Crystal record: In2FeNiO6 (C2/c)

The starting structure is that of CoBi2MnO6 (C2), with Co replaced by Ni, Mn replaced by Fe, and Bi replaced by In.

Method
VASP relaxed the atoms and the lattice in PBE+U, with PBE PAW potentials (O, Fe_pv, Ni_pv, In_d), a 520 eV cutoff, Gaussian smearing of 0.05 eV, U = 5.3 eV on Fe d, U = 6.2 eV on Ni d and 5×5×3 k-points along the computed cell's own vectors. r2SCAN was run once at that geometry, with no U, from the same starting spins. The spins are collinear and spin–orbit coupling is left out, so no moment has an orbital part. An atom's moment is the part within a sphere round it, so the atoms' moments needn't add up to the cell's. In a test, such moments on V to Ni lay typically 0.2 to 0.4 μB from measured ordered moments. In a test, a search of spin orders like the one below ended with antiparallel spins for three in four known antiferromagnets, and with parallel ones for seven in eight ferromagnets.

Computing times, on virtual CPUs of a shared Intel Xeon server
Method | k-points | Work | Runs | Total CPU time
PBE+U (VASP) | 5×5×3 | 1 cell of 20 atoms, relaxed | 48 | 40 h
r2SCAN (VASP) | 5×5×3 | 1 cell of 20 atoms, fixed geometry | 1 | 80 min
A total includes any relaxation, mostly from another method's geometry, and further runs for band edges, spin states, other properties or references, whose cells and meshes can differ.

In a metal, r2SCAN tends to overstate moments. The PBE+U formation energy is against the pure elements, each relaxed by the same method but with no U on Fe or Ni. It includes the fitted corrections of Wang et al. (2021) that the Materials Project uses: −0.687 eV for each O, −2.256 eV for each Fe and −2.541 eV for each Ni. In a test on known compounds, such values lay typically 0.05 eV per atom from measured enthalpies, and over 0.18 in one case of ten. It doesn't show whether the crystal is stable against other compounds.

Structure
The crystal is monoclinic, C2/c (No. 15), with a = 9.500 Å, b = 5.410 Å, c = 9.660 Å, β = 114.4°. These and the sites are of the conventional cell, and the computed one has 20 atoms.

Element | Site | Position | Spin moment in PBE+U (μB) | Spin moment in r2SCAN (μB)
O | 8f | 0.3315, 0.4732, 0.1558 | 0.01 | 0.08
O | 8f | 0.1559, 0.4788, 0.3264 | 0.00 | 0.07
O | 8f | 0.0631, 0.2375, 0.5497 | 0.06 | 0.16
Fe | 4d | 1/4, 3/4, 0 | 4.19 | 3.95
Ni | 4e | 0, 0.7328, 1/4 | 1.54 | 1.25
In | 8f | 0.1421, 0.2099, 0.1439 | 0.02 | 0.01

Results
Property | Method and value
Net spin moment of the 20-atom cell | PBE+U gives 12.00 μB, r2SCAN gives 12.00 μB
Formation energy | PBE+U gives −1.561 eV/atom
Volume | PBE+U gives 11.30 Å³ per atom

In PBE+U the state given has parallel spins, and no gap or one of under 0.1 eV. Its spins started with sizes of 5 μB on Fe and 1 μB on Ni. The crystal was first relaxed from a start with parallel spins, and two other patterns of signs were then tried at that geometry. The first state is the one given. The nearest other had antiparallel spins that don't cancel, with a net moment of 2.00 μB for this cell, and lay 22 meV per atom of Fe or Ni above it. An order that wasn't tried may lie lower. The same was done from high starting moments on Ni, which ended 41 meV per atom higher, with up to 2.1 μB on Ni. The relaxation kept the symmetry of the atoms and their starting spins. Any distortions of under 0.02 Å were then averaged out. The crystal started in the space group C2 and ended in C2/c.